Relaxed structures: Sn2GeSi

Biaxial strain was applied to Sn2GeSi in the (11-20) plane. Positive strain is tensile. Indices refer to the conventional cell of the ordered crystal (R-3m). The atoms and the rest of the lattice relaxed, so that the only stress is the imposed one.

Sn2GeSi (R-3m), relaxed in r2SCAN (VASP):
{"group": "R-3m", "cell": {"a": 4.282, "c": 42.379}, "sites": [["Ge", "6c", 0, 0, 0.4092], ["Si", "6c", 0, 0, 0.1591], ["Sn", "6c", 0, 0, 0.0974], ["Sn", "6c", 0, 0, 0.3471]]}

Sn2GeSi (R-3m), -1.2% biaxial strain in the (11-20) plane, relaxed in r2SCAN (VASP):
{"group": "C2/m", "cell": {"a": 7.327, "b": 4.32, "c": 14.169, "beta": 99.93}, "sites": [["Ge", "4i", 0.0881, 0.5, 0.7716], ["Si", "4i", 0.1602, 0, 0.4783], ["Sn", "4i", 0.0975, 0, 0.2923], ["Sn", "4i", 0.1547, 0.5, 0.9586]]}

Sn2GeSi (R-3m), -1.2% biaxial strain in the (11-20) plane, relaxed in PBEsol (VASP):
{"group": "C2/m", "cell": {"a": 7.288, "b": 4.303, "c": 14.167, "beta": 99.87}, "sites": [["Ge", "4i", 0.0875, 0.5, 0.7709], ["Si", "4i", 0.161, 0, 0.4793], ["Sn", "4i", 0.098, 0, 0.2936], ["Sn", "4i", 0.1543, 0.5, 0.9576]]}

Sn2GeSi (R-3m), +1.2% biaxial strain in the (11-20) plane, relaxed in r2SCAN (VASP):
{"group": "C2/m", "cell": {"a": 7.505, "b": 4.245, "c": 14.513, "beta": 99.93}, "sites": [["Ge", "4i", 0.0922, 0.5, 0.7727], ["Si", "4i", 0.1587, 0, 0.4769], ["Sn", "4i", 0.0983, 0, 0.2925], ["Sn", "4i", 0.1511, 0.5, 0.9582]]}

Sn2GeSi (R-3m), +1.2% biaxial strain in the (11-20) plane, relaxed in PBEsol (VASP):
{"group": "C2/m", "cell": {"a": 7.465, "b": 4.225, "c": 14.511, "beta": 99.87}, "sites": [["Ge", "4i", 0.0918, 0.5, 0.772], ["Si", "4i", 0.1587, 0, 0.4777], ["Sn", "4i", 0.0989, 0, 0.2938], ["Sn", "4i", 0.1509, 0.5, 0.9571]]}

Sn2GeSi (R-3m), +2.4% biaxial strain in the (11-20) plane, relaxed in r2SCAN (VASP):
{"group": "C2/m", "cell": {"a": 7.594, "b": 4.219, "c": 14.685, "beta": 99.93}, "sites": [["Ge", "4i", 0.0934, 0.5, 0.7731], ["Si", "4i", 0.1586, 0, 0.4764], ["Sn", "4i", 0.0989, 0, 0.2925], ["Sn", "4i", 0.1499, 0.5, 0.9581]]}

Sn2GeSi (R-3m), +2.4% biaxial strain in the (11-20) plane, relaxed in PBEsol (VASP):
{"group": "C2/m", "cell": {"a": 7.554, "b": 4.195, "c": 14.683, "beta": 99.87}, "sites": [["Ge", "4i", 0.0933, 0.5, 0.7724], ["Si", "4i", 0.1584, 0, 0.4772], ["Sn", "4i", 0.0994, 0, 0.2939], ["Sn", "4i", 0.1495, 0.5, 0.9569]]}

Sn2GeSi (R-3m), +2.4% biaxial strain in the (11-20) plane, other dimensions held, relaxed in r2SCAN (VASP):
{"group": "C2/m", "cell": {"a": 7.594, "b": 4.282, "c": 14.685, "beta": 99.93}, "sites": [["Ge", "4i", 0.0922, 0.5, 0.773], ["Si", "4i", 0.1588, 0, 0.4764], ["Sn", "4i", 0.0984, 0, 0.2921], ["Sn", "4i", 0.151, 0.5, 0.9586]]}

Sn2GeSi (R-3m), +2.4% biaxial strain in the (11-20) plane, other dimensions held, relaxed in PBEsol (VASP):
{"group": "C2/m", "cell": {"a": 7.554, "b": 4.259, "c": 14.683, "beta": 99.87}, "sites": [["Ge", "4i", 0.092, 0.5, 0.7723], ["Si", "4i", 0.1588, 0, 0.4771], ["Sn", "4i", 0.0989, 0, 0.2934], ["Sn", "4i", 0.1508, 0.5, 0.9574]]}
